Relaxed structures: Nb3Mo5N8

A uniaxial stress strained Nb3Mo5N8 along [100]. Positive strain is tensile. Indices refer to the conventional cell of the ordered crystal (Cm). On the hexagonal axes of the simpler crystal in which Nb and Mo aren't told apart, [100] is of the type <10-10>. The atoms and the rest of the lattice relaxed, so that the only stress is the imposed one.

Nb3Mo5N8 (Cm), -0.8% uniaxial strain along [100], relaxed in PBE (VASP):
{"group": "Cm", "cell": {"a": 9.908, "b": 5.82, "c": 5.74, "beta": 90.13}, "sites": [["Mo", "2a", 0.001, 0.5, 0.0085], ["Mo", "2a", 0.0014, 0, 0.5102], ["Mo", "2a", 0.4988, 0, 0.5083], ["Mo", "4b", 0.2497, 0.2576, 0.0091], ["N", "2a", 0.1668, 0.5, 0.2599], ["N", "2a", 0.1697, 0, 0.2547], ["N", "2a", 0.3314, 0, 0.7657], ["N", "2a", 0.3324, 0.5, 0.7577], ["N", "4b", 0.0814, 0.2517, 0.7592], ["N", "4b", 0.4184, 0.2494, 0.2583], ["Nb", "2a", 0.4995, 0.5, 0.01], ["Nb", "4b", 0.25, 0.2476, 0.509]]}

Nb3Mo5N8 (Cm), +0.8% uniaxial strain along [100], relaxed in PBE (VASP):
{"group": "Cm", "cell": {"a": 10.068, "b": 5.79, "c": 5.722, "beta": 90.1}, "sites": [["Mo", "2a", 0.004, 0, 0.4914], ["Mo", "2a", 0.4967, 0, 0.9894], ["Mo", "2a", 0.4996, 0, 0.4893], ["Mo", "4b", 0.2522, 0.2618, 0.9913], ["N", "2a", 0.164, 0.5, 0.2397], ["N", "2a", 0.1693, 0, 0.2332], ["N", "2a", 0.332, 0, 0.7467], ["N", "2a", 0.3356, 0.5, 0.7368], ["N", "4b", 0.0831, 0.2534, 0.7431], ["N", "4b", 0.417, 0.2507, 0.2425], ["Nb", "2a", 0.4983, 0.5, 0.9912], ["Nb", "4b", 0.248, 0.2464, 0.4912]]}

Nb3Mo5N8 (Cm), +1.6% uniaxial strain along [100], relaxed in PBE (VASP):
{"group": "Cm", "cell": {"a": 10.147, "b": 5.769, "c": 5.717, "beta": 90.1}, "sites": [["Mo", "2a", 0.0027, 0.5, 0.4918], ["Mo", "2a", 0.4975, 0, 0.9915], ["Mo", "2a", 0.4983, 0.5, 0.489], ["Mo", "4b", 0.2512, 0.2368, 0.9911], ["N", "2a", 0.1641, 0, 0.2429], ["N", "2a", 0.1667, 0.5, 0.2312], ["N", "2a", 0.3324, 0.5, 0.7475], ["N", "2a", 0.3365, 0, 0.7377], ["N", "4b", 0.0841, 0.2503, 0.7425], ["N", "4b", 0.4161, 0.2481, 0.2416], ["Nb", "2a", 0.0004, 0, 0.9894], ["Nb", "4b", 0.2493, 0.254, 0.4913]]}

Nb3Mo5N8 (Cm), +1.6% uniaxial strain along [100], other dimensions held, relaxed in PBE (VASP):
{"group": "Cm", "cell": {"a": 10.147, "b": 5.806, "c": 5.731, "beta": 90.13}, "sites": [["Mo", "2a", 0.0004, 0.5, 0.9922], ["Mo", "2a", 0.0016, 0.5, 0.4924], ["Mo", "2a", 0.4961, 0.5, 0.4896], ["Mo", "4b", 0.2492, 0.2358, 0.9907], ["N", "2a", 0.1641, 0, 0.2447], ["N", "2a", 0.1675, 0.5, 0.2328], ["N", "2a", 0.3313, 0.5, 0.7489], ["N", "2a", 0.3364, 0, 0.7397], ["N", "4b", 0.0835, 0.2497, 0.7405], ["N", "4b", 0.4166, 0.2471, 0.2399], ["Nb", "2a", 0.0017, 0, 0.9899], ["Nb", "4b", 0.2511, 0.2547, 0.4908]]}
